Computed properties of SrSiAs (R3)

The starting structure is that of BaSi2 (P4_332), with Ba replaced by Sr and half of the Si replaced by As in one ordered arrangement.

The geometry is from PBEsol (our DFT code, 420 eV cutoff) under symmetry constraints. Values from the machine-learned potential PET-OMAD-S follow a separate relaxation.

Computing times, on virtual CPUs of a shared Intel Xeon (Granite Rapids) server
Method | k-points | One run
PBEsol (our DFT code) | 5×5×5 | 47 s on 1 CPU
r2SCAN (VASP) | 5×5×5 | not given
PET-OMAD-S | n/a | under 1 s on 1 CPU
One run is the wall time to compute the 12-atom cell from scratch, at fixed geometry with those k-points, plus any analysis of its bands, orbitals and charges, which differs between methods.

A machine-learned potential finds that this structure, once disturbed, distorts and gains at least 41 meV per atom. The density of states is a broadened average over interpolated bands, and can be 20% or more from the value at the Fermi level itself.

data_SrSiAs
_symmetry_space_group_name_H-M 'R3'
_symmetry_Int_Tables_number 146
_cell_length_a 9.749
_cell_length_b 9.749
_cell_length_c 10.99
_cell_angle_alpha 90
_cell_angle_beta 90
_cell_angle_gamma 120
loop_
_atom_site_label
_atom_site_fract_x
_atom_site_fract_y
_atom_site_fract_z
Si1 0 0 0.4288
Si2 0.158 0.3945 0.0592
As1 0 0 0.8391
As2 0.3607 0.0835 0.1882
Sr1 0.0679 0.6236 0.2854
Sr2 0 0 0.134

At 0 K, PET-OMAD-S finds it unstable, with imaginary vibration at the zone centre (down to 88i cm⁻¹).

Formation energy (eV/atom): PBEsol gives −0.477, PET-OMAD-S gives −0.488
Volume per atom (Å³): PBEsol gives 25.12, PET-OMAD-S gives 25.01
Density of states within 0.4 eV of E_F (states/eV per atom): PBEsol gives 0.41

It has no band gap in PBEsol.